Computed properties of Ta2Fe3Mn (R-3m)

This crystal was derived from Zr2V3Mn (R-3m) by replacing Zr by Ta, then replacing V by Fe.

Our DFT code relaxed the cell in r2SCAN, with our DFT code's soft PAW datasets, plane waves to 500 eV, Gaussian smearing of 0.1 eV. That geometry also served for PBEsol+SOC (VASP). A copy was also relaxed with the hybrid HSE06 (our DFT code) and the machine-learned potential MACE-MPA-0.

Computing times, on virtual CPUs of a shared Intel Xeon server
Method | k-points | One run
r2SCAN (our DFT code) | 9×9×9 | 88 s on 2 CPUs
PBEsol+SOC (VASP) | 9×9×9 | not given
r2SCAN+rVV10 (our DFT code) | 9×9×9 | 1.7 min on 1 CPU
HSEsol (our DFT code) | 7×7×7 | 67 s on 8 CPUs
HSE06 (our DFT code) | 7×7×7 | 64 s on 8 CPUs
MACE-MPA-0 | n/a | under 1 s on 1 CPU
One run is the wall time to compute the 6-atom cell from scratch, at fixed geometry with those k-points, plus any analysis of its bands, orbitals and charges, which differs between methods.

r2SCAN tends to overstate a metal's moments. The formation energy's elemental references include antiferromagnetic fcc Mn. HSE06 tends to make a metal's bands too wide and its moments too large, so a GGA is often nearer to measurement. The density of states is a broadened average over interpolated bands, and can be 20% or more from the value at the Fermi level itself. The spins were started parallel, and another order may lie lower.

data_Ta2Fe3Mn
_symmetry_space_group_name_H-M 'R-3m'
_symmetry_Int_Tables_number 166
_cell_length_a 4.825
_cell_length_b 4.825
_cell_length_c 11.998
_cell_angle_alpha 90
_cell_angle_beta 90
_cell_angle_gamma 120
loop_
_atom_site_label
_atom_site_fract_x
_atom_site_fract_y
_atom_site_fract_z
Fe1 0 0.5 0.5
Mn1 0 0 0
Ta1 0 0 0.3754

Formation energy (eV/atom): r2SCAN gives −0.092, HSE06 gives 0.107, MACE-MPA-0 gives −0.214
Spin moment per atom (μB): r2SCAN gives 1.26, HSE06 gives 1.51, PBEsol+SOC gives 0.99
Volume per atom (Å³): r2SCAN gives 13.44, HSE06 gives 14.37, MACE-MPA-0 gives 13.05
Bulk modulus (GPa): MACE-MPA-0 gives 205
Density of states at E_F (states/eV per atom): r2SCAN gives 0.78, HSE06 gives 0.47, PBEsol+SOC gives 1.25
Highest phonon at Γ (cm⁻¹): r2SCAN gives 413, HSE06 gives 393, MACE-MPA-0 gives 327

It has no band gap in r2SCAN, and the states at the Fermi level are mainly Ta d and Fe d. It has none in HSEsol or HSE06 either.

At 0 K, r2SCAN finds no imaginary vibration at the zone centre.